Relaxed structures: ScIrO4

Films of ScIrO4 with (001) faces were cut to different thicknesses. Each has the bulk's composition, and bare surfaces. Indices refer to the conventional cell of the ordered crystal (P21/c). The in-plane lattice was held at the bulk's, and all atoms relaxed.

ScIrO4 (P21/c), relaxed in PBEsol:
{"group": "P2_1/c", "cell": {"a": 7.367, "b": 5.099, "c": 7.147, "beta": 100.19}, "sites": [["Ir", "4e", 0.3359, 0.7404, 0.1979], ["O", "4e", 0.0955, 0.5624, 0.1903], ["O", "4e", 0.2051, 0.0556, 0.1031], ["O", "4e", 0.3253, 0.6009, 0.9435], ["O", "4e", 0.4315, 0.0927, 0.8095], ["Sc", "4e", 0.1569, 0.2373, 0.3589]]}

ScIrO4 (P21/c), relaxed in r2SCAN+rVV10:
{"group": "P2_1/c", "cell": {"a": 7.364, "b": 5.104, "c": 7.146, "beta": 100.13}, "sites": [["Ir", "4e", 0.3361, 0.7398, 0.1981], ["O", "4e", 0.0959, 0.56, 0.1895], ["O", "4e", 0.2037, 0.0535, 0.1036], ["O", "4e", 0.3257, 0.6007, 0.9437], ["O", "4e", 0.4318, 0.0929, 0.8105], ["Sc", "4e", 0.1562, 0.2362, 0.3606]]}

The (001) surface of ScIrO4 (P21/c), 3.5 Å film, relaxed in r2SCAN:
12
Lattice="7.3878 0 0 0 5.1179 0 0 0 15.7229" pbc="T T F"
O 5.681 0.04 6.411
O 2.409 2.831 6.6
O 6.986 2.086 7.593
O 3.351 0.492 7.658
Ir 5.143 1.266 7.686
Sc 6.579 4.024 7.812
Sc 1.444 1.465 7.91
Ir 2.88 3.825 8.037
O 4.672 3.051 8.065
O 1.037 4.645 8.13
O 5.614 0.272 9.123
O 2.342 2.599 9.312

The (001) surface of ScIrO4 (P21/c), 3.5 Å film, relaxed in PBEsol:
12
Lattice="7.367 0 0 0 5.0988 0 0 0 15.7229" pbc="T T F"
O 5.757 5.065 6.472
O 2.443 2.871 6.57
O 6.95 2.097 7.55
O 3.373 0.485 7.583
Ir 5.133 1.267 7.657
Sc 1.449 1.464 7.787
Sc 6.551 4.014 7.936
O 4.627 3.035 8.14
Ir 2.867 3.816 8.066
O 1.051 4.646 8.173
O 5.558 0.322 9.152
O 2.243 2.516 9.251

The (001) surface of ScIrO4 (P21/c), 3.5 Å film, relaxed in r2SCAN+rVV10:
12
Lattice="7.364 0 0 0 5.1042 0 0 0 15.7229" pbc="T T F"
O 5.651 0.034 6.392
O 2.401 2.828 6.617
O 6.966 2.077 7.565
O 3.335 0.494 7.652
Ir 5.123 1.265 7.667
Sc 6.558 4.013 7.79
Sc 1.439 1.461 7.933
O 4.662 3.046 8.071
Ir 2.874 3.817 8.056
O 1.031 4.629 8.158
O 5.596 0.276 9.106
O 2.346 2.586 9.331

The (001) surface of ScIrO4 (P21/c), 7.0 Å film, relaxed in r2SCAN:
24
Lattice="7.3878 0 0 0 5.1179 0 0 0 19.2396" pbc="T T F"
O 2.484 2.931 6.599
O 5.883 4.883 6.633
Sc 1.427 1.368 7.357
O 6.925 2.084 7.35
O 3.416 0.359 7.467
Ir 5.146 1.182 7.528
O 1.052 4.63 8.127
O 4.571 2.914 8.209
Ir 2.848 3.781 8.228
Sc 6.606 3.818 8.327
O 2.01 2.176 9.06
O 5.63 0.46 9.232
O 3.029 4.658 10.007
O 6.648 2.942 10.18
Sc 2.052 1.299 10.913
Ir 5.811 1.337 11.012
O 4.087 2.204 11.03
O 0.218 0.488 11.113
Ir 3.512 3.936 11.712
O 5.243 4.759 11.773
O 1.733 3.034 11.889
Sc 7.232 3.75 11.882
O 2.775 0.235 12.606
O 6.175 2.186 12.641

The (001) surface of ScIrO4 (P21/c), 7.0 Å film, relaxed in PBEsol:
24
Lattice="7.367 0 0 0 5.0988 0 0 0 19.2396" pbc="T T F"
O 2.455 2.943 6.598
O 5.854 4.829 6.683
O 6.907 2.067 7.344
O 3.395 0.377 7.441
Sc 1.444 1.374 7.355
Ir 5.14 1.183 7.548
O 1.044 4.621 8.142
O 4.527 2.886 8.229
Ir 2.834 3.78 8.238
Sc 6.593 3.797 8.331
O 1.992 2.187 9.065
O 5.587 0.435 9.267
O 3.047 4.664 9.972
O 6.642 2.912 10.175
Sc 2.041 1.302 10.908
Ir 5.8 1.319 11.002
O 4.107 2.213 11.01
O 0.223 0.478 11.098
Ir 3.494 3.916 11.692
O 5.238 4.721 11.799
O 1.727 3.032 11.895
Sc 7.19 3.725 11.885
O 2.78 0.27 12.557
O 6.179 2.156 12.642

The (001) surface of ScIrO4 (P21/c), 7.0 Å film, relaxed in r2SCAN+rVV10:
24
Lattice="7.364 0 0 0 5.1042 0 0 0 19.2396" pbc="T T F"
O 2.48 2.934 6.601
O 5.863 4.864 6.64
O 6.906 2.081 7.349
Sc 1.428 1.367 7.35
O 3.402 0.364 7.466
Ir 5.132 1.183 7.53
O 1.048 4.626 8.139
O 4.554 2.905 8.224
Ir 2.839 3.777 8.236
Sc 6.586 3.81 8.336
O 1.999 2.175 9.06
O 5.603 0.451 9.234
O 3.027 4.653 10.006
O 6.631 2.929 10.18
Sc 2.044 1.294 10.903
Ir 5.791 1.328 11.004
O 4.076 2.199 11.015
O 0.218 0.478 11.1
Ir 3.498 3.921 11.71
O 5.228 4.74 11.773
O 1.725 3.023 11.891
Sc 7.202 3.737 11.889
O 2.767 0.24 12.6
O 6.15 2.17 12.639

The (001) surface of ScIrO4 (P21/c), 10.5 Å film, relaxed in r2SCAN:
36
Lattice="7.3878 0 0 0 5.1179 0 0 0 22.7562" pbc="T T F"
O 2.466 3.01 6.576
O 5.898 4.927 6.699
Sc 1.401 1.434 7.289
O 6.9 2.158 7.378
O 3.392 0.433 7.456
Ir 5.14 1.243 7.542
O 1.044 4.716 8.123
O 4.553 2.972 8.21
Ir 2.83 3.857 8.209
Sc 6.612 3.865 8.437
O 1.962 2.254 8.988
O 5.489 0.453 9.261
O 3.05 4.601 10.018
O 6.612 2.907 10.234
Sc 2.033 1.283 10.767
O 0.202 0.423 10.905
O 4.09 2.173 10.922
Ir 5.809 1.296 10.994
Ir 3.485 3.855 11.762
O 5.203 4.732 11.835
O 1.703 2.982 11.851
Sc 7.26 3.842 11.989
O 2.681 0.348 12.522
O 6.244 2.042 12.738
O 3.805 3.012 13.495
O 7.331 4.813 13.768
Sc 2.681 1.306 14.319
O 4.741 0.413 14.546
Ir 6.463 1.298 14.547
O 0.862 2.157 14.633
Ir 4.154 3.802 15.214
O 5.901 2.992 15.3
O 2.393 4.717 15.378
Sc 0.505 3.993 15.467
O 3.396 2.368 16.057
O 6.827 0.451 16.18

The (001) surface of ScIrO4 (P21/c), 10.5 Å film, relaxed in PBEsol:
36
Lattice="7.367 0 0 0 5.0988 0 0 0 22.7562" pbc="T T F"
O 2.456 2.996 6.579
O 5.873 4.883 6.736
Sc 1.403 1.437 7.298
O 6.876 2.148 7.375
O 3.379 0.442 7.469
Ir 5.13 1.24 7.565
O 1.041 4.7 8.134
O 4.531 2.959 8.218
Ir 2.821 3.843 8.216
Sc 6.596 3.85 8.442
O 1.945 2.256 8.997
O 5.477 0.445 9.294
O 3.062 4.595 10.017
O 6.586 2.896 10.235
Sc 2.032 1.278 10.769
O 0.209 0.422 10.915
O 4.073 2.165 10.9
Ir 5.792 1.287 10.996
O 1.691 2.972 11.841
Ir 3.475 3.836 11.76
O 5.194 4.714 11.857
Sc 7.236 3.827 11.987
O 2.681 0.347 12.521
O 6.206 2.045 12.739
O 3.79 2.995 13.462
O 7.323 4.805 13.759
Sc 2.671 1.3 14.314
O 4.737 0.409 14.538
Ir 6.446 1.294 14.54
O 0.86 2.151 14.622
Ir 4.137 3.789 15.191
O 5.889 2.991 15.287
O 2.391 4.697 15.381
Sc 0.497 3.987 15.458
O 3.395 2.334 16.021
O 6.812 0.447 16.177

The (001) surface of ScIrO4 (P21/c), 10.5 Å film, relaxed in r2SCAN+rVV10:
36
Lattice="7.364 0 0 0 5.1042 0 0 0 22.7562" pbc="T T F"
O 2.462 3.01 6.579
O 5.888 4.917 6.707
Sc 1.399 1.433 7.286
O 6.88 2.158 7.384
O 3.382 0.437 7.464
Ir 5.127 1.244 7.553
O 1.044 4.71 8.135
O 4.545 2.971 8.222
Ir 2.825 3.849 8.218
Sc 6.595 3.86 8.453
O 1.953 2.251 8.991
O 5.456 0.443 9.271
O 3.043 4.588 10.023
O 6.596 2.891 10.238
Sc 2.025 1.274 10.761
O 0.202 0.409 10.897
O 4.075 2.159 10.916
Ir 5.79 1.284 10.994
Ir 3.473 3.836 11.762
O 5.189 4.711 11.84
O 1.697 2.961 11.859
Sc 7.239 3.826 11.996
O 2.667 0.339 12.519
O 6.22 2.036 12.733
O 3.807 2.995 13.485
O 7.31 4.803 13.766
Sc 2.669 1.308 14.303
O 4.718 0.419 14.535
Ir 6.438 1.297 14.538
O 0.856 2.158 14.621
Ir 4.136 3.796 15.203
O 5.881 2.989 15.292
O 2.383 4.71 15.372
Sc 0.501 3.985 15.47
O 3.375 2.365 16.049
O 6.802 0.458 16.177
